Triclinic Sc4Hf3Zr3Co4 from first principles

This crystal was derived from Sc2Zr3Co2 (C2/m) by replacing 50% of the Zr by Hf in an ordered pattern.

The geometry is from r2SCAN (our DFT code, 500 eV cutoff) under symmetry constraints. Single-point runs followed with the hybrid HSE06 (our DFT code). Values from PBEsol (our DFT code) and the machine-learned potential PET-OMat-S follow a separate relaxation.

Computing times, on virtual CPUs of a shared AMD EPYC server
Method | k-points | One run
r2SCAN (our DFT code) | 6×5×5 | 2.9 min on 2 CPUs
r2SCAN (VASP) | 6×5×5 | not given
PBEsol (our DFT code) | 6×5×5 | 1.7 min on 2 CPUs
r2SCAN+rVV10 (our DFT code) | 6×5×5 | 2.3 min on 2 CPUs
mBEEF (VASP) | 6×5×5 | not given
HSE06 (our DFT code) | 6×5×5 | 2.4 min on 12 CPUs
HSE12 (our DFT code) | 6×5×5 | 2.7 min on 12 CPUs
PET-OMat-S | n/a | under 1 s on 1 CPU
One run is the wall time to compute the 14-atom cell from scratch, at fixed geometry with those k-points, plus any analysis of its bands, orbitals and charges, which differs between methods.

The properties listed below are for a state with no moment on Co. HSE06 tends to make a metal's bands too wide and its moments too large, so a GGA is often nearer to measurement. The density of states is a broadened average over interpolated bands, and can be 20% or more from the value at the Fermi level itself.

Property | Method and value
Formation energy (eV/atom) | r2SCAN gives −0.161, PBEsol gives −0.241, PET-OMat-S gives −0.240
Volume per atom (Å³) | r2SCAN gives 19.32, PBEsol gives 18.68, PET-OMat-S gives 19.45
Bulk modulus (GPa) | PET-OMat-S gives 88
Density of states within 0.4 eV of E_F (states/eV per atom) | r2SCAN gives 1.06, HSE06 gives 0.82, PBEsol gives 1.12

It has no band gap in r2SCAN. It has none in HSE06 or HSE12 either.

At 0 K, PET-OMat-S finds no imaginary vibration in a supercell of 56 atoms.

The crystal is triclinic (P-1). Its primitive cell in extended XYZ format, in Å:
14
Lattice="-5.5319 1.6517 0.0433 -0.0001 6.6069 -0.001 -2.2129 -1.6506 -7.3821" pbc="T T T"
Sc -4.604 -0.005 -5.945
Sc -4.605 3.311 -5.957
Sc -3.141 6.613 -1.395
Sc -3.14 3.297 -1.383
Co -1.083 4.942 -1.759
Co -1.05 1.665 -1.739
Co -6.662 1.666 -5.58
Co -6.695 4.943 -5.601
Zr 0 0 0
Zr -2.377 1.651 -4.16
Zr -5.368 4.957 -3.18
Hf 0 3.303 -0.001
Hf -2.343 4.958 -4.163
Hf -5.402 1.65 -3.177